Relaxed structures: Cu2Al3

In Cu2Al3, one Cu atom in 12 was replaced by Li or Fe. All runs used one cell of 30 atoms, in which the atoms and the lattice relaxed.

Cu2Al3 (P-3m1), relaxed in PBEsol (GPAW):
{"group": "P-3m1", "cell": {"a": 4.107, "c": 4.998}, "sites": [["Al", "1a", 0, 0, 0], ["Al", "2d", "1/3", "2/3", 0.351], ["Cu", "2d", "1/3", "2/3", 0.8412]]}

Li substituting for Cu in Cu2Al3 (P-3m1), 1 in 12, relaxed in r2SCAN (VASP):
{"group": "P31m", "cell": {"a": 7.116, "c": 9.998}, "sites": [["Al", "1a", 0, 0, 0.1781], ["Al", "1a", 0, 0, 0.6771], ["Al", "2b", "1/3", "2/3", 0.1744], ["Al", "2b", "1/3", "2/3", 0.6733], ["Al", "3c", 0, 0.3348, 0.3244], ["Al", "3c", 0, 0.3351, 0.8237], ["Al", "3c", 0, 0.6632, 0.0033], ["Al", "3c", 0, 0.6661, 0.4991], ["Cu", "1a", 0, 0, 0.422], ["Cu", "2b", "1/3", "2/3", 0.4188], ["Cu", "2b", "1/3", "2/3", 0.9185], ["Cu", "3c", 0, 0.3291, 0.0785], ["Cu", "3c", 0, 0.3333, 0.5788], ["Li", "1a", 0, 0, 0.9296]]}

Li substituting for Cu in Cu2Al3 (P-3m1), 1 in 12, relaxed in PBEsol (GPAW):
{"group": "P31m", "cell": {"a": 7.135, "c": 10.009}, "sites": [["Al", "1a", 0, 0, 0.1789], ["Al", "1a", 0, 0, 0.6779], ["Al", "2b", "1/3", "2/3", 0.1749], ["Al", "2b", "1/3", "2/3", 0.6739], ["Al", "3c", 0, 0.3348, 0.3237], ["Al", "3c", 0, 0.3355, 0.8231], ["Al", "3c", 0, 0.6632, 0.0035], ["Al", "3c", 0, 0.6662, 0.4992], ["Cu", "1a", 0, 0, 0.4232], ["Cu", "2b", "1/3", "2/3", 0.4196], ["Cu", "2b", "1/3", "2/3", 0.9194], ["Cu", "3c", 0, 0.329, 0.0775], ["Cu", "3c", 0, 0.3332, 0.5778], ["Li", "1a", 0, 0, 0.9299]]}

Fe substituting for Cu in Cu2Al3 (P-3m1), 1 in 12, relaxed in r2SCAN (VASP):
{"group": "P31m", "cell": {"a": 7.119, "c": 9.863}, "sites": [["Al", "1a", 0, 0, 0.1712], ["Al", "1a", 0, 0, 0.6828], ["Al", "2b", "1/3", "2/3", 0.1763], ["Al", "2b", "1/3", "2/3", 0.6805], ["Al", "3c", 0, 0.3194, 0.8264], ["Al", "3c", 0, 0.334, 0.3231], ["Al", "3c", 0, 0.6685, 0.5024], ["Al", "3c", 0, 0.6748, 0.9883], ["Cu", "1a", 0, 0, 0.4209], ["Cu", "2b", "1/3", "2/3", 0.4246], ["Cu", "2b", "1/3", "2/3", 0.9259], ["Cu", "3c", 0, 0.3353, 0.5775], ["Cu", "3c", 0, 0.3393, 0.0766], ["Fe", "1a", 0, 0, 0.928]]}

Fe substituting for Cu in Cu2Al3 (P-3m1), 1 in 12, relaxed in PBEsol (GPAW):
{"group": "P31m", "cell": {"a": 7.13, "c": 9.878}, "sites": [["Al", "1a", 0, 0, 0.1717], ["Al", "1a", 0, 0, 0.6827], ["Al", "2b", "1/3", "2/3", 0.1768], ["Al", "2b", "1/3", "2/3", 0.6812], ["Al", "3c", 0, 0.3198, 0.8257], ["Al", "3c", 0, 0.3337, 0.3226], ["Al", "3c", 0, 0.6686, 0.5026], ["Al", "3c", 0, 0.6744, 0.9883], ["Cu", "1a", 0, 0, 0.4216], ["Cu", "2b", "1/3", "2/3", 0.4254], ["Cu", "2b", "1/3", "2/3", 0.9265], ["Cu", "3c", 0, 0.3355, 0.5768], ["Cu", "3c", 0, 0.3395, 0.0761], ["Fe", "1a", 0, 0, 0.9282]]}
